Relaxed structures from a DFT study of Zr on Si's site in Si (Fd-3m)

They can include metastable forms and reference structures, such as a clean host or a free molecule. Learned potentials proposed many of the starting structures, and made any amorphous part.

A periodic cell (Si127Zr, charge +1, atomic moments summing to 0.5 μB), relaxed in r2SCAN:
128
Lattice="10.8887 -10.8887 0 10.8887 0 10.8887 0 -10.8887 10.8887" pbc="T T T"
Zr 11.101 -10.672 1.272
Si 7.444 -6.101 2.065
Si 4.787 -3.443 2.065
Si 10.037 -8.535 2.189
Si 2.352 -0.85 2.186
Si 11.61 -12.953 3.422
Si 8.822 -10.166 3.424
Si 6.103 -7.491 3.417
Si 3.396 -4.784 3.417
Si 10.226 -11.549 4.75
Si 7.446 -8.834 4.814
Si 12.928 -8.85 4.782
Si 4.741 -6.146 4.799
Si 10.193 -6.096 4.814
Si 2.053 -3.441 4.814
Si 7.477 -3.411 4.782
Si 4.792 -0.695 4.814
Si 8.853 -12.923 6.108
Si 11.57 -10.206 6.136
Si 6.112 -4.776 6.138
Si 11.565 -15.692 6.168
Si 14.293 -12.939 6.151
Si 6.084 -10.211 6.168
Si 3.379 -7.509 6.161
Si 8.837 -7.484 6.151
Si 10.206 -14.286 7.48
Si 7.49 -11.57 7.481
Si 12.925 -11.574 7.5
Si 10.203 -8.852 7.5
Si 15.645 -8.851 7.491
Si 7.457 -6.139 7.513
Si 12.926 -6.132 7.491
Si 4.749 -3.431 7.513
Si 10.193 -3.433 7.478
Si 7.455 -0.694 7.478
Si 4.7 -8.875 7.554
Si 2.013 -6.188 7.553
Si 8.845 -15.645 8.84
Si 6.131 -12.932 8.84
Si 11.567 -18.468 8.946
Si 14.273 -15.686 8.871
Si 11.564 -12.938 8.855
Si 16.998 -12.94 8.856
Si 3.308 -10.209 8.947
Si 8.839 -10.212 8.855
Si 14.288 -10.212 8.855
Si 6.09 -7.503 8.871
Si 11.565 -7.489 8.855
Si 8.836 -4.778 8.856
Si 10.145 -0.745 9.99
Si 10.209 -17.003 10.2
Si 7.486 -14.29 10.211
Si 12.922 -14.302 10.217
Si 4.773 -11.568 10.2
Si 10.204 -11.572 10.212
Si 15.642 -11.577 10.218
Si 7.475 -8.854 10.217
Si 12.925 -8.852 10.214
Si 18.35 -8.854 10.202
Si 4.71 -6.177 10.247
Si 10.2 -6.134 10.218
Si 15.647 -6.131 10.212
Si 7.46 -3.428 10.213
Si 12.925 -3.428 10.202
Si 1.821 -9.065 10.441
Si 8.763 -18.296 11.523
Si 3.481 -13.014 11.523
Si 19.737 -12.929 11.522
Si 14.206 -18.459 11.57
Si 6.122 -15.655 11.563
Si 11.56 -15.657 11.582
Si 16.983 -15.682 11.577
Si 8.844 -12.932 11.576
Si 14.283 -12.939 11.578
Si 6.12 -10.217 11.582
Si 11.563 -10.213 11.576
Si 17.003 -10.209 11.571
Si 8.838 -7.493 11.578
Si 14.286 -7.491 11.575
Si 11.568 -4.774 11.571
Si 12.942 -17.006 12.933
Si 10.202 -14.292 12.939
Si 15.658 -14.288 12.936
Si 7.484 -11.575 12.939
Si 12.924 -11.574 12.937
Si 18.391 -11.555 12.916
Si 10.202 -8.852 12.937
Si 15.641 -8.854 12.939
Si 4.771 -8.835 12.932
Si 7.489 -6.119 12.936
Si 12.923 -6.136 12.939
Si 10.221 -3.385 12.915
Si 17.019 -18.37 14.3
Si 8.842 -15.651 14.302
Si 14.296 -15.645 14.3
Si 19.743 -15.637 14.289
Si 6.126 -12.935 14.302
Si 11.564 -12.934 14.3
Si 17.028 -12.922 14.289
Si 8.843 -10.213 14.3
Si 14.282 -10.213 14.301
Si 11.563 -7.495 14.301
Si 14.368 -21.07 14.361
Si 11.597 -18.298 14.362
Si 15.654 -17.011 15.656
Si 12.93 -14.289 15.66
Si 18.376 -14.289 15.651
Si 10.201 -11.575 15.66
Si 15.656 -11.568 15.653
Si 12.919 -8.858 15.668
Si 7.488 -8.847 15.66
Si 10.208 -6.12 15.653
Si 17.016 -21.094 17.026
Si 14.294 -18.372 17.019
Si 19.738 -18.37 17.015
Si 17.014 -15.651 17.017
Si 11.572 -15.649 17.026
Si 8.841 -12.936 17.02
Si 14.296 -12.927 17.015
Si 11.557 -10.219 17.026
Si 18.374 -17.013 18.375
Si 15.652 -14.292 18.376
Si 12.938 -11.569 18.38
Si 10.207 -8.839 18.38
Si 19.678 -21.08 19.679
Si 17.003 -18.372 19.733
Si 14.294 -15.664 19.733
Si 11.587 -12.989 19.678

A periodic cell (Si53Zr, charge +2), relaxed in HSE06:
54
Lattice="8.1665 -8.1665 0 8.1665 0 8.1665 0 -8.1665 8.1665" pbc="T T T"
Zr 8.845 -7.496 1.598
Si 4.763 -3.399 2.107
Si 7.06 -5.695 2.181
Si 2.479 -1.117 2.19
Si 8.848 -10.277 3.375
Si 6.058 -7.483 3.373
Si 3.371 -4.796 3.41
Si 7.53 -8.804 4.683
Si 10.167 -6.169 4.678
Si 4.717 -6.119 4.814
Si 2.049 -3.451 4.816
Si 7.483 -3.356 4.811
Si 4.816 -0.684 4.815
Si 6.14 -10.193 6.015
Si 11.582 -10.217 6.119
Si 8.85 -7.486 6.104
Si 6.118 -4.754 6.119
Si 8.854 -13.001 6.183
Si 3.332 -7.477 6.184
Si 7.525 -11.5 7.398
Si 4.832 -8.808 7.398
Si 10.214 -8.848 7.448
Si 12.869 -6.156 7.399
Si 7.488 -6.121 7.447
Si 10.176 -3.47 7.396
Si 4.767 -3.402 7.483
Si 1.906 -6.257 7.643
Si 7.621 -0.556 7.632
Si 5.997 -12.795 8.625
Si 3.534 -10.336 8.621
Si 11.546 -12.955 8.793
Si 8.849 -10.185 8.825
Si 14.318 -10.185 8.797
Si 6.151 -7.486 8.825
Si 11.551 -7.482 8.825
Si 8.851 -4.785 8.826
Si 10.233 -11.546 10.145
Si 12.913 -8.862 10.147
Si 4.787 -6.105 10.144
Si 7.471 -3.423 10.148
Si 7.506 -8.829 10.19
Si 10.193 -6.142 10.191
Si 11.64 -15.653 11.535
Si 8.852 -12.865 11.532
Si 14.312 -12.95 11.551
Si 6.161 -10.174 11.576
Si 11.555 -10.188 11.552
Si 8.848 -7.485 11.583
Si 12.933 -11.57 12.852
Si 10.21 -8.84 12.932
Si 7.492 -6.127 12.934
Si 11.555 -12.948 14.179
Si 14.365 -15.657 14.348
Si 8.847 -10.141 14.341

A periodic cell (Si53Zr, charge +1, net moment 1 μB), relaxed in HSE06:
54
Lattice="8.1665 -8.1665 0 8.1665 0 8.1665 0 -8.1665 8.1665" pbc="T T T"
Zr 8.456 -7.856 1.361
Si 4.759 -3.39 2.061
Si 7.241 -5.757 2.207
Si 2.392 -0.909 2.202
Si 8.879 -10.243 3.425
Si 6.071 -7.435 3.427
Si 3.385 -4.764 3.406
Si 7.524 -8.792 4.722
Si 10.202 -6.119 4.738
Si 4.69 -6.107 4.834
Si 2.043 -3.459 4.834
Si 7.478 -3.369 4.775
Si 4.784 -0.672 4.776
Si 6.144 -10.173 6.061
Si 11.572 -10.198 6.123
Si 8.86 -7.458 6.124
Si 6.119 -4.746 6.124
Si 8.843 -13.005 6.206
Si 3.31 -7.472 6.207
Si 7.488 -0.671 7.343
Si 7.507 -11.515 7.437
Si 4.801 -8.81 7.436
Si 12.907 -6.123 7.441
Si 10.197 -3.415 7.44
Si 10.214 -8.832 7.469
Si 7.486 -6.104 7.47
Si 4.721 -3.429 7.485
Si 1.818 -6.328 7.685
Si 6.052 -12.834 8.734
Si 3.483 -10.266 8.732
Si 11.492 -12.991 8.806
Si 8.849 -10.18 8.838
Si 14.297 -10.189 8.768
Si 6.138 -7.469 8.837
Si 11.564 -7.461 8.83
Si 8.856 -4.753 8.83
Si 10.238 -11.533 10.165
Si 7.494 -8.824 10.193
Si 12.955 -8.813 10.155
Si 4.784 -6.081 10.165
Si 10.202 -6.115 10.195
Si 7.503 -3.363 10.156
Si 14.31 -12.889 11.54
Si 11.596 -10.172 11.54
Si 11.649 -15.595 11.592
Si 8.893 -12.837 11.593
Si 6.138 -10.179 11.559
Si 8.846 -7.471 11.564
Si 12.941 -11.544 12.89
Si 10.229 -8.823 12.902
Si 7.493 -6.09 12.902
Si 11.575 -12.914 14.246
Si 8.874 -10.201 14.249
Si 14.289 -15.615 14.252

A periodic cell (Si53Zr), relaxed in HSE06:
54
Lattice="8.1665 -8.1665 0 8.1665 0 8.1665 0 -8.1665 8.1665" pbc="T T T"
Zr 8.338 -7.983 1.27
Si 4.762 -3.391 2.04
Si 7.389 -5.823 2.155
Si 2.33 -0.768 2.156
Si 8.91 -10.212 3.421
Si 6.106 -7.405 3.42
Si 3.396 -4.755 3.41
Si 7.523 -8.793 4.722
Si 4.695 -6.122 4.822
Si 10.219 -6.1 4.761
Si 2.029 -3.457 4.823
Si 7.484 -3.377 4.773
Si 4.775 -0.667 4.772
Si 6.148 -10.167 6.078
Si 11.564 -10.2 6.124
Si 8.863 -7.455 6.127
Si 6.117 -4.754 6.124
Si 8.851 -13.008 6.215
Si 3.308 -7.463 6.215
Si 7.431 -0.722 7.251
Si 7.5 -11.53 7.448
Si 4.785 -8.816 7.448
Si 10.214 -8.83 7.477
Si 7.487 -6.104 7.478
Si 12.934 -6.107 7.464
Si 4.696 -3.455 7.481
Si 10.213 -3.386 7.463
Si 1.776 -6.37 7.693
Si 14.275 -10.209 8.743
Si 11.462 -13.02 8.803
Si 6.084 -12.851 8.797
Si 3.469 -10.235 8.797
Si 8.849 -10.187 8.844
Si 6.13 -7.469 8.844
Si 11.576 -7.457 8.833
Si 8.86 -4.741 8.833
Si 10.24 -11.542 10.175
Si 7.49 -8.827 10.199
Si 12.978 -8.805 10.156
Si 4.774 -6.079 10.174
Si 10.211 -6.106 10.195
Si 7.511 -3.34 10.157
Si 14.314 -12.877 11.531
Si 11.608 -10.168 11.532
Si 11.654 -15.588 11.624
Si 8.899 -12.83 11.626
Si 6.13 -10.187 11.566
Si 8.85 -7.467 11.562
Si 12.948 -11.536 12.896
Si 10.239 -8.82 12.899
Si 7.496 -6.079 12.899
Si 14.267 -15.604 14.229
Si 8.883 -10.219 14.229
Si 11.589 -12.897 14.276

A periodic cell (Si53Zr, charge -2, net moment 2 μB), relaxed in HSE06:
54
Lattice="8.1665 -8.1665 0 8.1665 0 8.1665 0 -8.1665 8.1665" pbc="T T T"
Si 1.9 -0.535 1.903
Si 4.775 -3.42 1.958
Si 6.656 -5.272 2.841
Si 8.942 -10.209 3.346
Si 6.187 -7.572 3.421
Si 3.452 -4.78 3.385
Si 7.562 -8.911 4.741
Si 10.285 -6.2 4.741
Si 2.055 -3.441 4.721
Si 4.803 -0.693 4.711
Si 4.776 -6.175 4.768
Si 7.534 -3.435 4.753
Si 8.918 -12.974 6.119
Si 6.144 -10.211 6.104
Si 11.611 -10.245 6.08
Si 8.879 -7.512 6.12
Si 6.143 -4.785 6.121
Si 3.368 -7.474 6.183
Si 7.53 -11.58 7.416
Si 12.948 -6.179 7.405
Si 4.756 -8.872 7.47
Si 10.25 -8.885 7.457
Si 7.507 -6.144 7.479
Si 4.791 -3.421 7.485
Si 10.231 -3.396 7.46
Si 1.895 -6.254 7.584
Si 7.621 -0.535 7.564
Si 6.15 -12.966 8.715
Si 11.547 -12.985 8.761
Si 8.864 -10.235 8.832
Si 14.361 -10.181 8.761
Si 6.126 -7.508 8.837
Si 11.596 -7.498 8.83
Si 8.872 -4.766 8.832
Si 3.336 -10.152 8.864
Zr 8.179 -15.013 9.494
Si 10.247 -11.604 10.165
Si 7.494 -8.874 10.193
Si 12.985 -8.868 10.158
Si 4.745 -6.138 10.177
Si 10.229 -6.135 10.193
Si 7.512 -3.379 10.176
Si 11.575 -15.742 11.508
Si 14.318 -12.948 11.52
Si 6.138 -10.268 11.549
Si 11.588 -10.208 11.549
Si 8.952 -12.998 11.575
Si 8.863 -7.507 11.565
Si 12.956 -11.589 12.895
Si 10.227 -8.865 12.937
Si 7.498 -6.129 12.916
Si 14.338 -15.725 14.269
Si 11.581 -12.95 14.269
Si 8.831 -10.183 14.336

A periodic cell (Si53Zr, charge -4), relaxed in HSE06:
54
Lattice="8.1665 -8.1665 0 8.1665 0 8.1665 0 -8.1665 8.1665" pbc="T T T"
Si 7.685 -6.31 1.864
Si 4.711 -3.35 1.931
Si 2.938 -1.531 2.793
Si 6.146 -7.375 3.335
Si 8.753 -10.051 3.364
Si 3.379 -4.687 3.375
Si 7.412 -8.778 4.741
Si 4.717 -6.105 4.695
Si 7.466 -3.351 4.697
Si 1.963 -3.338 4.728
Si 4.7 -0.613 4.743
Si 10.14 -6.034 4.751
Si 6.122 -10.169 6.099
Si 11.543 -10.192 6.117
Si 3.346 -7.391 6.106
Si 8.797 -7.437 6.11
Si 6.071 -4.713 6.068
Si 8.863 -12.951 6.171
Si 4.732 -8.805 7.385
Si 10.165 -3.373 7.386
Si 7.45 -11.574 7.457
Si 10.175 -8.815 7.466
Si 7.433 -6.077 7.45
Si 12.939 -6.091 7.455
Si 4.73 -3.376 7.502
Si 1.881 -6.29 7.596
Si 7.659 -0.527 7.602
Si 3.308 -10.115 8.67
Si 11.49 -12.972 8.769
Si 8.809 -10.196 8.83
Si 14.33 -10.136 8.761
Si 6.069 -7.465 8.817
Si 11.561 -7.454 8.827
Si 8.825 -4.719 8.815
Si 6.185 -12.997 8.875
Zr 1.426 -8.218 9.536
Si 10.178 -11.587 10.178
Si 7.441 -8.826 10.187
Si 12.962 -8.814 10.174
Si 4.697 -6.106 10.177
Si 10.191 -6.086 10.184
Si 7.474 -3.337 10.169
Si 8.742 -12.939 11.506
Si 14.276 -12.913 11.524
Si 6.04 -10.186 11.545
Si 11.545 -10.176 11.518
Si 11.433 -15.548 11.568
Si 8.815 -7.455 11.561
Si 12.906 -11.537 12.898
Si 10.197 -8.834 12.915
Si 7.449 -6.093 12.935
Si 14.315 -15.675 14.345
Si 11.533 -12.918 14.267
Si 8.757 -10.156 14.273

A periodic cell (Si53Zr, charge -3, net moment 1 μB), relaxed in HSE06:
54
Lattice="8.1665 -8.1665 0 8.1665 0 8.1665 0 -8.1665 8.1665" pbc="T T T"
Si 7.665 -6.279 1.873
Si 4.704 -3.358 1.934
Si 2.914 -1.497 2.821
Si 6.138 -7.379 3.324
Si 8.762 -10.122 3.39
Si 3.387 -4.705 3.376
Si 7.423 -8.772 4.72
Si 4.725 -6.113 4.702
Si 10.131 -6.02 4.748
Si 1.989 -3.368 4.747
Si 7.463 -3.348 4.697
Si 4.711 -0.61 4.75
Si 6.121 -10.172 6.096
Si 11.548 -10.187 6.117
Si 3.352 -7.401 6.11
Si 8.807 -7.441 6.107
Si 6.074 -4.713 6.07
Si 8.86 -12.953 6.17
Si 4.73 -8.808 7.401
Si 10.151 -3.387 7.376
Si 7.45 -11.572 7.46
Si 10.178 -8.816 7.467
Si 7.428 -6.083 7.451
Si 12.936 -6.092 7.457
Si 4.736 -3.371 7.492
Si 1.896 -6.274 7.583
Si 7.664 -0.52 7.597
Si 3.294 -10.152 8.669
Si 14.325 -10.131 8.748
Si 11.499 -12.953 8.761
Si 8.812 -10.195 8.829
Si 6.067 -7.468 8.823
Si 11.562 -7.456 8.826
Si 8.823 -4.729 8.809
Si 6.173 -12.988 8.869
Zr 1.407 -8.174 9.529
Si 10.182 -11.579 10.174
Si 7.44 -8.83 10.188
Si 12.957 -8.819 10.169
Si 4.698 -6.095 10.175
Si 10.189 -6.092 10.181
Si 7.46 -3.345 10.155
Si 8.742 -12.921 11.502
Si 14.28 -12.915 11.531
Si 6.035 -10.186 11.544
Si 11.545 -10.174 11.517
Si 11.45 -15.53 11.591
Si 8.817 -7.462 11.559
Si 12.908 -11.54 12.891
Si 10.194 -8.832 12.917
Si 7.455 -6.098 12.934
Si 14.319 -15.668 14.348
Si 11.539 -12.918 14.266
Si 8.755 -10.153 14.274

A periodic cell (Si53Zr, charge -1, net moment 1 μB), relaxed in HSE06:
54
Lattice="8.1665 -8.1665 0 8.1665 0 8.1665 0 -8.1665 8.1665" pbc="T T T"
Zr 8.253 -6.961 1.338
Si 1.989 -0.599 1.939
Si 4.782 -3.426 1.964
Si 6.709 -5.315 2.814
Si 8.917 -10.218 3.353
Si 6.124 -7.56 3.437
Si 3.443 -4.782 3.373
Si 7.55 -8.893 4.733
Si 10.284 -6.197 4.744
Si 2.064 -3.435 4.718
Si 4.82 -0.707 4.712
Si 4.748 -6.149 4.788
Si 7.528 -3.426 4.758
Si 8.901 -12.954 6.113
Si 6.133 -10.204 6.101
Si 11.601 -10.229 6.079
Si 8.872 -7.505 6.114
Si 6.15 -4.785 6.12
Si 3.351 -7.473 6.186
Si 7.528 -11.564 7.418
Si 12.937 -6.183 7.409
Si 4.759 -8.854 7.466
Si 10.238 -8.877 7.455
Si 7.506 -6.143 7.478
Si 4.786 -3.417 7.46
Si 10.225 -3.409 7.46
Si 7.604 -0.562 7.546
Si 1.902 -6.215 7.577
Si 6.137 -12.961 8.711
Si 11.563 -12.964 8.772
Si 3.371 -10.184 8.831
Si 8.858 -10.223 8.832
Si 14.34 -10.196 8.766
Si 6.13 -7.503 8.835
Si 11.582 -7.496 8.827
Si 8.867 -4.77 8.832
Si 10.248 -11.585 10.163
Si 7.497 -8.862 10.192
Si 12.96 -8.874 10.154
Si 4.759 -6.131 10.176
Si 10.221 -6.137 10.191
Si 7.503 -3.39 10.172
Si 11.605 -15.725 11.53
Si 14.313 -12.941 11.532
Si 6.152 -10.269 11.535
Si 8.963 -12.971 11.587
Si 11.581 -10.207 11.565
Si 8.858 -7.5 11.566
Si 12.951 -11.584 12.899
Si 10.217 -8.855 12.935
Si 7.495 -6.129 12.919
Si 14.331 -15.718 14.273
Si 11.584 -12.947 14.269
Si 8.842 -10.19 14.331

A periodic cell (Si53Zr, charge +2), relaxed in DD-RSH-CAM:
54
Lattice="8.1665 -8.1665 0 8.1665 0 8.1665 0 -8.1665 8.1665" pbc="T T T"
Zr 8.846 -7.495 1.616
Si 4.763 -3.399 2.105
Si 7.056 -5.691 2.187
Si 2.482 -1.12 2.195
Si 8.848 -10.28 3.379
Si 6.055 -7.483 3.377
Si 3.371 -4.797 3.405
Si 7.533 -8.8 4.679
Si 10.164 -6.174 4.674
Si 4.713 -6.115 4.814
Si 2.053 -3.456 4.816
Si 7.48 -3.35 4.811
Si 4.822 -0.688 4.815
Si 6.144 -10.189 6.011
Si 11.579 -10.213 6.116
Si 8.85 -7.486 6.104
Si 6.122 -4.757 6.116
Si 8.846 -12.997 6.181
Si 3.335 -7.484 6.182
Si 7.523 -11.495 7.4
Si 4.836 -8.811 7.4
Si 10.213 -8.846 7.449
Si 12.864 -6.154 7.401
Si 7.489 -6.122 7.448
Si 10.18 -3.475 7.397
Si 4.767 -3.402 7.474
Si 1.905 -6.258 7.637
Si 7.623 -0.553 7.628
Si 5.996 -12.794 8.625
Si 3.535 -10.337 8.621
Si 11.548 -12.953 8.794
Si 8.849 -10.183 8.827
Si 14.317 -10.187 8.796
Si 6.152 -7.486 8.826
Si 11.55 -7.482 8.827
Si 8.851 -4.785 8.827
Si 10.23 -11.545 10.147
Si 12.914 -8.861 10.148
Si 4.789 -6.107 10.146
Si 7.472 -3.424 10.15
Si 7.507 -8.828 10.19
Si 10.193 -6.141 10.189
Si 11.643 -15.654 11.538
Si 8.852 -12.863 11.537
Si 14.307 -12.945 11.553
Si 6.161 -10.173 11.57
Si 11.559 -10.192 11.552
Si 8.85 -7.485 11.581
Si 12.932 -11.57 12.858
Si 10.21 -8.843 12.927
Si 7.491 -6.126 12.928
Si 11.551 -12.953 14.174
Si 14.362 -15.65 14.348
Si 8.853 -10.144 14.342

A periodic cell (Si53Zr, charge +1, net moment 1 μB), relaxed in DD-RSH-CAM:
54
Lattice="8.1665 -8.1665 0 8.1665 0 8.1665 0 -8.1665 8.1665" pbc="T T T"
Zr 8.446 -7.867 1.369
Si 4.759 -3.391 2.06
Si 7.245 -5.756 2.206
Si 2.393 -0.905 2.2
Si 8.881 -10.242 3.424
Si 6.073 -7.434 3.426
Si 3.385 -4.764 3.406
Si 7.524 -8.791 4.72
Si 10.202 -6.119 4.739
Si 4.689 -6.108 4.835
Si 2.042 -3.46 4.835
Si 7.478 -3.369 4.775
Si 4.784 -0.672 4.777
Si 6.144 -10.172 6.061
Si 11.573 -10.198 6.123
Si 8.859 -7.458 6.123
Si 6.118 -4.745 6.124
Si 8.846 -13.01 6.21
Si 3.306 -7.468 6.211
Si 7.49 -0.669 7.341
Si 7.509 -11.516 7.435
Si 4.8 -8.808 7.434
Si 12.907 -6.124 7.442
Si 10.197 -3.415 7.44
Si 10.213 -8.832 7.469
Si 7.486 -6.104 7.469
Si 4.721 -3.429 7.486
Si 1.807 -6.339 7.695
Si 6.053 -12.833 8.732
Si 3.484 -10.265 8.73
Si 11.488 -12.995 8.801
Si 8.849 -10.181 8.838
Si 14.298 -10.187 8.766
Si 6.137 -7.469 8.837
Si 11.564 -7.461 8.83
Si 8.856 -4.753 8.831
Si 10.24 -11.533 10.163
Si 7.493 -8.824 10.192
Si 12.957 -8.813 10.155
Si 4.783 -6.079 10.163
Si 10.202 -6.115 10.195
Si 7.503 -3.362 10.156
Si 14.311 -12.889 11.539
Si 11.597 -10.172 11.539
Si 11.65 -15.593 11.592
Si 8.896 -12.836 11.593
Si 6.138 -10.179 11.559
Si 8.846 -7.472 11.564
Si 12.941 -11.543 12.89
Si 10.23 -8.821 12.902
Si 7.495 -6.088 12.902
Si 11.575 -12.913 14.247
Si 8.875 -10.2 14.248
Si 14.29 -15.614 14.252

A periodic cell (Si53Zr), relaxed in DD-RSH-CAM:
54
Lattice="8.1665 -8.1665 0 8.1665 0 8.1665 0 -8.1665 8.1665" pbc="T T T"
Zr 8.331 -7.99 1.28
Si 4.761 -3.391 2.04
Si 7.39 -5.821 2.154
Si 2.332 -0.767 2.156
Si 8.909 -10.212 3.421
Si 6.106 -7.405 3.42
Si 3.396 -4.755 3.411
Si 7.524 -8.792 4.72
Si 4.694 -6.123 4.822
Si 10.219 -6.1 4.762
Si 2.028 -3.458 4.824
Si 7.484 -3.376 4.773
Si 4.775 -0.667 4.772
Si 6.149 -10.167 6.078
Si 11.564 -10.2 6.124
Si 8.862 -7.455 6.128
Si 6.116 -4.754 6.124
Si 8.854 -13.012 6.219
Si 3.304 -7.46 6.218
Si 7.436 -0.717 7.251
Si 7.502 -11.53 7.446
Si 4.785 -8.813 7.446
Si 10.214 -8.83 7.477
Si 7.487 -6.103 7.478
Si 12.934 -6.107 7.463
Si 4.695 -3.455 7.481
Si 10.213 -3.387 7.463
Si 1.764 -6.382 7.701
Si 14.277 -10.207 8.742
Si 11.457 -13.025 8.798
Si 6.083 -12.85 8.794
Si 3.47 -10.235 8.794
Si 8.849 -10.187 8.844
Si 6.13 -7.468 8.844
Si 11.576 -7.458 8.833
Si 8.859 -4.741 8.834
Si 10.242 -11.542 10.172
Si 7.491 -8.827 10.199
Si 12.98 -8.804 10.155
Si 4.773 -6.076 10.171
Si 10.21 -6.106 10.195
Si 7.512 -3.338 10.156
Si 14.315 -12.877 11.53
Si 11.608 -10.168 11.531
Si 11.656 -15.585 11.624
Si 8.901 -12.829 11.626
Si 6.13 -10.187 11.566
Si 8.85 -7.467 11.563
Si 12.949 -11.536 12.895
Si 10.241 -8.819 12.899
Si 7.497 -6.077 12.898
Si 14.268 -15.602 14.228
Si 8.885 -10.218 14.229
Si 11.589 -12.897 14.276

A periodic cell (Si53Zr, charge -2, net moment 2 μB), relaxed in DD-RSH-CAM:
54
Lattice="8.1665 -8.1665 0 8.1665 0 8.1665 0 -8.1665 8.1665" pbc="T T T"
Si 1.905 -0.54 1.899
Si 4.768 -3.416 1.965
Si 6.648 -5.265 2.849
Si 8.938 -10.208 3.349
Si 6.185 -7.568 3.42
Si 3.45 -4.787 3.385
Si 7.559 -8.907 4.741
Si 10.279 -6.197 4.741
Si 2.059 -3.441 4.718
Si 4.805 -0.697 4.708
Si 4.776 -6.172 4.772
Si 7.53 -3.431 4.758
Si 8.917 -12.974 6.115
Si 6.149 -10.214 6.105
Si 11.609 -10.241 6.081
Si 8.88 -7.515 6.121
Si 6.144 -4.785 6.126
Si 3.369 -7.478 6.178
Si 7.534 -11.583 7.418
Si 12.948 -6.176 7.409
Si 4.762 -8.869 7.464
Si 10.248 -8.885 7.46
Si 7.509 -6.148 7.477
Si 4.789 -3.419 7.483
Si 10.231 -3.405 7.46
Si 1.896 -6.257 7.581
Si 7.627 -0.538 7.559
Si 6.148 -12.961 8.722
Si 11.548 -12.986 8.765
Si 8.859 -10.231 8.833
Si 14.36 -10.18 8.763
Si 6.13 -7.509 8.835
Si 11.596 -7.497 8.829
Si 8.87 -4.771 8.833
Si 3.341 -10.155 8.852
Zr 8.178 -15.011 9.497
Si 10.241 -11.602 10.162
Si 7.496 -8.868 10.195
Si 12.982 -8.866 10.158
Si 4.75 -6.141 10.177
Si 10.228 -6.138 10.191
Si 7.512 -3.381 10.175
Si 11.575 -15.739 11.512
Si 14.314 -12.944 11.521
Si 6.143 -10.268 11.547
Si 11.591 -10.215 11.548
Si 8.947 -12.993 11.576
Si 8.864 -7.503 11.568
Si 12.958 -11.588 12.898
Si 10.23 -8.866 12.93
Si 7.494 -6.128 12.914
Si 14.335 -15.723 14.27
Si 11.584 -12.953 14.267
Si 8.842 -10.187 14.334

A periodic cell (Si53Zr, charge -4), relaxed in DD-RSH-CAM:
54
Lattice="8.1665 -8.1665 0 8.1665 0 8.1665 0 -8.1665 8.1665" pbc="T T T"
Si 7.686 -6.31 1.856
Si 4.711 -3.35 1.93
Si 2.941 -1.536 2.804
Si 6.148 -7.374 3.33
Si 8.757 -10.058 3.367
Si 3.381 -4.691 3.376
Si 7.415 -8.777 4.736
Si 4.718 -6.109 4.694
Si 10.139 -6.035 4.746
Si 7.469 -3.351 4.696
Si 1.968 -3.343 4.731
Si 4.702 -0.616 4.746
Si 6.123 -10.166 6.099
Si 11.543 -10.193 6.122
Si 3.343 -7.389 6.109
Si 8.797 -7.436 6.11
Si 6.07 -4.712 6.067
Si 8.858 -12.95 6.171
Si 4.731 -8.801 7.388
Si 7.432 -6.077 7.447
Si 10.162 -3.373 7.388
Si 7.45 -11.571 7.457
Si 10.174 -8.814 7.467
Si 12.936 -6.091 7.455
Si 4.731 -3.377 7.506
Si 1.872 -6.291 7.596
Si 7.662 -0.518 7.602
Si 3.305 -10.113 8.674
Si 11.486 -12.975 8.768
Si 8.809 -10.196 8.832
Si 14.332 -10.132 8.76
Si 6.073 -7.465 8.818
Si 11.561 -7.455 8.828
Si 8.824 -4.723 8.815
Si 6.184 -12.996 8.872
Zr 1.423 -8.213 9.536
Si 10.179 -11.587 10.177
Si 7.444 -8.826 10.187
Si 12.962 -8.814 10.174
Si 4.697 -6.107 10.173
Si 10.191 -6.089 10.183
Si 7.474 -3.338 10.166
Si 8.741 -12.94 11.502
Si 14.275 -12.913 11.523
Si 6.042 -10.186 11.546
Si 11.544 -10.176 11.518
Si 11.436 -15.55 11.57
Si 8.816 -7.455 11.563
Si 12.906 -11.535 12.898
Si 10.197 -8.834 12.916
Si 7.449 -6.092 12.932
Si 14.314 -15.671 14.344
Si 11.532 -12.918 14.267
Si 8.755 -10.154 14.275

A periodic cell (Si53Zr, charge -3, net moment 1 μB), relaxed in DD-RSH-CAM:
54
Lattice="8.1665 -8.1665 0 8.1665 0 8.1665 0 -8.1665 8.1665" pbc="T T T"
Si 7.666 -6.281 1.864
Si 4.705 -3.359 1.933
Si 2.92 -1.504 2.828
Si 6.139 -7.378 3.321
Si 8.765 -10.122 3.389
Si 3.388 -4.707 3.377
Si 7.424 -8.77 4.717
Si 4.725 -6.116 4.702
Si 10.129 -6.021 4.745
Si 1.992 -3.369 4.748
Si 7.466 -3.348 4.696
Si 4.712 -0.612 4.752
Si 6.121 -10.169 6.096
Si 11.549 -10.188 6.12
Si 3.35 -7.4 6.113
Si 8.806 -7.44 6.107
Si 6.074 -4.712 6.068
Si 8.857 -12.952 6.17
Si 4.73 -8.806 7.402
Si 7.428 -6.083 7.449
Si 10.149 -3.386 7.378
Si 7.45 -11.569 7.46
Si 10.178 -8.815 7.467
Si 12.933 -6.092 7.456
Si 4.737 -3.372 7.495
Si 1.887 -6.276 7.584
Si 7.667 -0.511 7.598
Si 3.292 -10.149 8.673
Si 14.327 -10.128 8.747
Si 11.496 -12.956 8.76
Si 8.812 -10.195 8.83
Si 6.069 -7.468 8.823
Si 11.561 -7.456 8.827
Si 8.822 -4.731 8.809
Si 6.173 -12.988 8.866
Zr 1.406 -8.173 9.53
Si 10.183 -11.579 10.174
Si 7.441 -8.83 10.188
Si 12.958 -8.819 10.168
Si 4.698 -6.096 10.173
Si 10.189 -6.093 10.181
Si 7.46 -3.344 10.153
Si 8.741 -12.923 11.498
Si 14.279 -12.914 11.53
Si 6.036 -10.187 11.545
Si 11.546 -10.174 11.517
Si 11.45 -15.534 11.591
Si 8.818 -7.463 11.56
Si 12.908 -11.54 12.892
Si 10.194 -8.832 12.918
Si 7.455 -6.097 12.932
Si 14.318 -15.666 14.348
Si 11.536 -12.917 14.266
Si 8.753 -10.151 14.277
